Crystal record: Nb2W2CN (I-4m2)

This crystal was built from Ti2W2CN (I-4m2; itself made from Ti2N by substitution) by replacing Ti by Nb.

Our DFT code relaxed the cell in r2SCAN, with our DFT code's soft PAW datasets, plane waves to 500 eV, Gaussian smearing of 0.1 eV. A copy was also relaxed with PBEsol (our DFT code).

Computing times, on virtual CPUs of a shared AMD EPYC server
Method | k-points | One run
r2SCAN (our DFT code) | 12×12×12 | 89 s on 1 CPU
PBEsol (our DFT code) | 12×12×12 | 55 s on 1 CPU
TM (VASP) | 12×12×12 | not given
TPSS (VASP) | 12×12×12 | not given
HSE06 (our DFT code) | 10×10×10 | 46 s on 8 CPUs
One run is the wall time to compute the 6-atom cell from scratch, at fixed geometry with those k-points, plus any analysis of its bands, orbitals and charges, which differs between methods.

The formation energy's elemental references include diamond-cubic C. The plasma energy is the unscreened one, from the bands' slopes on the Fermi surface, which was sampled on a fine grid of its own, and not on the k-mesh. It is not the plasmon's energy, which is shifted by transitions between bands. Among metals that have been measured, Drude fits to optical data mostly come within 10% of such values for simple and noble metals. They are up to about 40% lower for transition metals and their compounds, and lower still for strongly correlated ones. The mean over directions is a root mean square. Spin-orbit coupling can matter with W: in tests on metals with 5d elements, it lowered the plasma energy by 5% typically and 17% at most. The resistivity is only the part that phonons cause in a perfect, ordered crystal, by the Boltzmann equation with harmonic phonons and no thermal expansion. In tests, half of 74 compounds measured 1.1 to 2 times r2SCAN's value, or 1.2 to 2.1 times PBEsol's, in part from their defects. A quarter measured more, carbides often several times as much, and a few about a third less than was computed. Spin-orbit coupling is left out, and can matter with W: in tests with Ta, W, Re, Ir and Pt, leaving it out put the resistivity 4 to 36% low. The mean over directions is the inverse of the mean conductivity, and is near a polycrystal's value.

The crystal is tetragonal, I-4m2 (No. 119), with a = 4.342 Å, c = 8.127 Å. Its sites are C 2c (0, 1/2, 1/4); N 2a (0, 0, 0); Nb 4f (1/2, 0, 0.017); W 4e (0, 0, 0.261).

Formation energy (eV/atom): r2SCAN gives −0.462, PBEsol gives −0.492
Volume per atom (Å³): r2SCAN gives 12.77, PBEsol gives 12.57
Resistivity from phonons at 300 K (mean over directions), in μΩ cm: r2SCAN gives 22.8, PBEsol gives 21.3
Drude plasma energy (mean over directions), in eV: r2SCAN gives 4.64, PBEsol gives 4.62

It has no band gap in r2SCAN, and the states at the Fermi level are mainly W d and Nb d. It has none in HSE06 either.

At 0 K, r2SCAN finds no imaginary vibration in a supercell of 384 atoms.